Relaxed structures: Nb3W4

One point defect at a time was put into Nb3W4: W-on-Nb antisite; W vacancy (site 2 of 2). The perfect cell has 35 atoms. Its lattice was held, and the atoms relaxed.

Nb3W4 (R3), relaxed in r2SCAN:
{"group": "R3", "cell": {"a": 12.043, "c": 2.782}, "sites": [["Nb", "9b", 0.0492, 0.2366, 0.8096], ["W", "3a", 0, 0, 0.1444], ["W", "9b", 0.1411, 0.7124, 0.1422]]}

Nb3W4 (R3), relaxed in PBEsol:
{"group": "R3", "cell": {"a": 11.968, "c": 2.764}, "sites": [["Nb", "9b", 0.0489, 0.2367, 0.8096], ["W", "3a", 0, 0, 0.1431], ["W", "9b", 0.1413, 0.7126, 0.1427]]}

Nb3W4 (R3), relaxed in r2SCAN+D3(BJ):
{"group": "R3", "cell": {"a": 11.992, "c": 2.769}, "sites": [["Nb", "9b", 0.0491, 0.2367, 0.8096], ["W", "3a", 0, 0, 0.1439], ["W", "9b", 0.1412, 0.7124, 0.1424]]}

A neutral W-on-Nb antisite in Nb3W4 (R3), 35-atom cell, relaxed in r2SCAN:
35
Lattice="0 6.9532 4.6359 -6.0216 -3.4766 4.6359 6.0216 -3.4766 4.6359" pbc="T T T"
W -0.002 0.003 0.402
W 0.005 -0.003 3.186
W 0.882 -2.487 4.101
W -2.586 0.48 4.102
W 1.713 2.001 4.105
Nb -1.72 -1.956 5.033
Nb 2.567 -0.498 5.041
Nb -0.828 2.465 5.035
W 3.435 -2.999 5.957
W -4.313 -1.469 5.96
W 0.003 -0.003 5.967
W 0.881 4.467 5.956
Nb -3.468 -3.993 6.886
W 0.884 -2.479 6.886
Nb 5.183 -0.992 6.881
W -2.594 0.478 6.885
W 1.728 1.999 6.88
Nb -1.72 4.996 6.889
W 1.708 -4.942 7.816
Nb -1.72 -1.956 7.831
Nb 2.558 -0.509 7.813
W -5.144 0.994 7.812
Nb -0.838 2.464 7.819
W 3.431 3.951 7.814
Nb -0.836 -4.482 8.744
W -0.001 -0.001 8.746
Nb 4.302 1.52 8.727
Nb -3.475 2.968 8.738
W 0.863 -2.477 9.674
W -2.587 0.462 9.672
W 1.706 2.003 9.668
W -1.717 -1.948 10.597
Nb 2.551 -0.511 10.594
Nb -0.837 2.466 10.599
W -0.014 -0.011 11.52

A neutral W-on-Nb antisite in Nb3W4 (R3), 35-atom cell, relaxed in PBEsol:
35
Lattice="0 6.9098 4.6068 -5.9841 -3.4549 4.6068 5.9841 -3.4549 4.6068" pbc="T T T"
W -0.002 0.003 0.396
W 0.005 -0.003 3.162
W 0.874 -2.472 4.077
W -2.569 0.479 4.078
W 1.703 1.987 4.08
Nb -1.709 -1.947 5.001
Nb 2.553 -0.495 5.008
Nb -0.827 2.451 5.003
W 3.414 -2.978 5.921
W -4.285 -1.463 5.924
W 0.002 -0.003 5.926
W 0.873 4.44 5.92
Nb -3.444 -3.965 6.843
W 0.876 -2.464 6.844
Nb 5.148 -0.987 6.839
W -2.576 0.477 6.843
W 1.716 1.985 6.839
Nb -1.709 4.962 6.846
W 1.698 -4.914 7.768
Nb -1.709 -1.947 7.779
Nb 2.545 -0.504 7.764
W -5.115 0.988 7.764
Nb -0.835 2.45 7.769
W 3.411 3.929 7.765
Nb -0.834 -4.452 8.69
W -0.001 -0.001 8.688
Nb 4.276 1.507 8.674
Nb -3.45 2.951 8.684
W 0.858 -2.462 9.614
W -2.571 0.463 9.612
W 1.697 1.988 9.609
W -1.707 -1.941 10.53
Nb 2.538 -0.505 10.528
Nb -0.835 2.453 10.532
W -0.012 -0.009 11.446

A neutral W vacancy (site 2 of 2) in Nb3W4 (R3), 35-atom cell, relaxed in r2SCAN:
34
Lattice="0 6.9532 4.6359 -6.0216 -3.4766 4.6359 6.0216 -3.4766 4.6359" pbc="T T T"
W 0.005 -0.026 0.402
W -0.005 -0.037 3.206
W 0.893 -2.474 4.108
W -2.605 0.497 4.092
W 1.714 2.009 4.107
Nb 2.573 -0.514 5.035
Nb -0.828 2.457 5.027
Nb -1.795 -1.911 5.063
Nb -0.847 -4.458 5.967
W 3.451 -3.004 5.953
W -0.012 0.001 5.975
W 0.888 4.479 5.969
Nb 5.321 -1.066 6.844
Nb -3.505 -3.905 6.872
W 0.878 -2.477 6.881
W -2.638 0.462 6.873
W 1.706 2.003 6.891
Nb -1.734 4.997 6.894
W 1.699 -4.944 7.83
Nb -1.711 -1.938 7.845
Nb 2.554 -0.518 7.811
W -5.13 0.989 7.811
Nb -0.838 2.487 7.825
W 3.44 3.946 7.81
Nb -0.822 -4.498 8.725
W -0.018 0.015 8.749
Nb 4.308 1.493 8.729
Nb -3.474 2.952 8.72
W 0.898 -2.502 9.667
W -2.598 0.487 9.679
W 1.707 2.008 9.662
Nb -1.706 -1.976 10.602
Nb 2.544 -0.517 10.592
W -0.003 0.002 11.528

A neutral W vacancy (site 2 of 2) in Nb3W4 (R3), 35-atom cell, relaxed in PBEsol:
34
Lattice="0 6.9098 4.6068 -5.9841 -3.4549 4.6068 5.9841 -3.4549 4.6068" pbc="T T T"
W 0.005 -0.02 0.398
W -0.005 -0.034 3.18
W 0.883 -2.46 4.084
W -2.585 0.495 4.069
W 1.702 1.993 4.079
Nb -1.776 -1.91 5.028
Nb 2.558 -0.508 5.005
Nb -0.825 2.444 4.995
Nb -0.844 -4.434 5.928
W 3.431 -2.981 5.918
W -0.013 -0.001 5.932
W 0.879 4.452 5.932
Nb -3.476 -3.886 6.829
W 0.871 -2.463 6.841
Nb 5.277 -1.051 6.802
W -2.618 0.458 6.83
W 1.696 1.989 6.845
Nb -1.722 4.963 6.851
W 1.692 -4.915 7.784
Nb -1.701 -1.932 7.791
Nb 2.542 -0.511 7.762
W -5.102 0.986 7.764
Nb -0.836 2.467 7.773
W 3.417 3.926 7.763
Nb -0.822 -4.466 8.672
W -0.014 0.009 8.691
Nb 4.281 1.487 8.677
Nb -3.448 2.937 8.667
W 0.888 -2.485 9.61
W -2.581 0.484 9.615
W 1.697 1.994 9.608
Nb -1.696 -1.964 10.534
Nb 2.532 -0.512 10.527
W -0.002 0.003 11.454

A neutral W vacancy (site 2 of 2) in Nb3W4 (R3), 35-atom cell, relaxed in r2SCAN+D3(BJ):
34
Lattice="0 6.9233 4.615 -5.9958 -3.4617 4.615 5.9958 -3.4617 4.615" pbc="T T T"
W 0.008 -0.023 0.4
W -0.004 -0.036 3.189
W 0.889 -2.463 4.089
W -2.593 0.496 4.075
W 1.707 1.998 4.084
Nb -1.788 -1.905 5.04
Nb 2.563 -0.511 5.013
Nb -0.826 2.447 5.004
Nb -0.844 -4.439 5.94
W 3.437 -2.99 5.927
W -0.013 0.001 5.946
W 0.884 4.46 5.942
Nb -3.487 -3.884 6.84
Nb 5.298 -1.061 6.811
W -2.629 0.457 6.841
W 0.874 -2.467 6.851
W 1.698 1.994 6.859
Nb -1.726 4.974 6.863
W 1.692 -4.924 7.801
Nb -1.704 -1.931 7.808
Nb 2.544 -0.515 7.776
W -5.11 0.986 7.777
Nb -0.835 2.476 7.789
W 3.426 3.93 7.776
Nb -0.821 -4.478 8.686
W -0.018 0.014 8.709
Nb 4.289 1.486 8.69
Nb -3.457 2.94 8.681
W 0.893 -2.494 9.626
W -2.587 0.486 9.635
W 1.7 1.999 9.621
Nb 2.534 -0.514 10.545
Nb -1.7 -1.969 10.554
W -0.002 0.002 11.475
